Relaxed structures: AlPSSe3

In AlPSSe3, every P atom was replaced by As or Sb. Each began in the structure of AlPSSe3, and the atoms and the lattice relaxed within its symmetry.

AlPSSe3 (P1), relaxed in PBEsol:
6
Lattice="5.6881 -0.0095 0.0153 -0.0057 5.7741 0.0017 2.7415 2.8737 4.5023" pbc="T T T"
Se 1.392 1.602 1.119
Se 4.283 4.137 1.127
P 5.703 2.894 2.297
S 6.913 4.162 3.389
Se 4.415 7.265 3.457
Al 8.422 2.862 4.513

AlPSSe3 (P1), relaxed in HISS+SOC:
6
Lattice="5.7746 -0.0112 0.014 -0.0074 5.8722 -0.0038 2.7813 2.9175 4.5263" pbc="T T T"
Se 1.336 1.626 1.133
Se 4.441 4.226 1.154
P 5.786 2.93 2.307
S 7.015 4.137 3.404
Se 4.456 7.462 3.436
Al 2.781 2.917 4.521

AlAsSSe3 (P1), relaxed in PBEsol:
6
Lattice="5.624 -0.0084 0.0012 -0.0047 5.7018 0.0202 2.7003 2.8512 4.7665" pbc="T T T"
Se 4.117 4.125 1.105
Se 1.434 1.501 1.17
As 5.628 2.884 2.416
S 6.929 4.216 3.595
Se 4.337 7.12 3.769
Al 8.293 8.542 4.785

AlAsSSe3 (P1), relaxed in r2SCAN:
6
Lattice="5.8519 -0.0122 0.0144 -0.0084 5.9474 0.0053 2.819 2.9601 4.6864" pbc="T T T"
Se 1.407 1.564 1.142
Se 4.436 4.35 1.149
As 5.86 2.969 2.383
S 7.196 4.257 3.561
Se 4.448 7.509 3.626
Al 8.665 2.952 4.695

AlAsSSe3 (P1), relaxed in HISS+SOC:
6
Lattice="5.8455 -0.0166 0.0145 -0.0128 5.9467 0.0026 2.8138 2.9556 4.6586" pbc="T T T"
Se 1.386 1.579 1.133
Se 4.456 4.345 1.155
As 5.85 2.958 2.367
S 7.171 4.219 3.542
Se 4.439 7.522 3.589
Al 2.813 2.96 4.65

AlSbSSe3 (P1), relaxed in PBEsol:
6
Lattice="5.698 -0.0159 0.0101 -0.0123 5.7727 0.0138 2.7378 2.8782 5.0288" pbc="T T T"
Se 1.506 1.417 1.196
Se 4.14 4.305 1.161
Sb 5.69 2.895 2.548
S 7.123 4.285 3.852
Se 4.254 7.142 3.972
Al 8.423 2.866 5.033

AlSbSSe3 (P1), relaxed in r2SCAN:
6
Lattice="5.9564 -0.0188 0.0191 -0.0151 6.0482 0.006 2.8688 3.0079 4.9164" pbc="T T T"
Se 1.478 1.483 1.168
Se 4.48 4.543 1.19
Sb 5.956 3.004 2.494
S 7.429 4.354 3.783
Se 4.397 7.587 3.821
Al 2.871 3.017 4.908

AlSbSSe3 (P1), relaxed in HISS+SOC:
6
Lattice="5.9629 -0.0205 0.0164 -0.0167 6.0651 0.0046 2.869 3.0144 4.8751" pbc="T T T"
Se 1.453 1.504 1.158
Se 4.517 4.552 1.19
Sb 5.959 3.006 2.47
S 7.418 4.326 3.749
Se 4.404 7.633 3.776
Al 2.876 3.024 4.866

AlAsSSe3 (P1), held on the lattice of AlPSSe3, relaxed in HSE06:
6
Lattice="5.8346 -0.0125 0.0098 -0.0087 5.938 -0.0019 2.8063 2.9511 4.5276" pbc="T T T"
Se 1.423 1.571 1.097
Se 4.408 4.335 1.095
As 5.839 2.961 2.295
S 7.159 4.261 3.45
Se 4.435 7.478 3.493
Al 2.804 2.954 4.523

AlAsSSe3 (P1), held on the lattice of AlPSSe3, relaxed in PBEsol:
6
Lattice="5.688 -0.0095 0.0152 -0.0057 5.7741 0.0017 2.7414 2.8736 4.5023" pbc="T T T"
Se 4.174 4.177 1.041
Se 1.472 1.525 1.081
As 5.7 2.909 2.286
S 6.996 4.26 3.44
Se 4.376 7.19 3.538
Al 8.402 8.635 4.518

AlAsSSe3 (P1), held on the lattice of AlPSSe3, relaxed in r2SCAN:
6
Lattice="5.7982 -0.0064 0.0147 -0.0025 5.8911 -0.002 2.7957 2.9306 4.5441" pbc="T T T"
Se 1.438 1.55 1.101
Se 4.36 4.305 1.098
As 5.81 2.948 2.309
S 7.127 4.263 3.465
Se 4.418 7.4 3.511
Al 8.588 2.928 4.555

AlAsSSe3 (P1), held on the lattice of AlPSSe3, relaxed in HISS+SOC:
6
Lattice="5.7756 -0.0118 0.0142 -0.0079 5.8736 -0.004 2.7817 2.9177 4.5253" pbc="T T T"
Se 1.419 1.558 1.098
Se 4.36 4.286 1.104
As 5.783 2.928 2.297
S 7.083 4.219 3.451
Se 4.395 7.387 3.482
Al 2.78 2.922 4.52
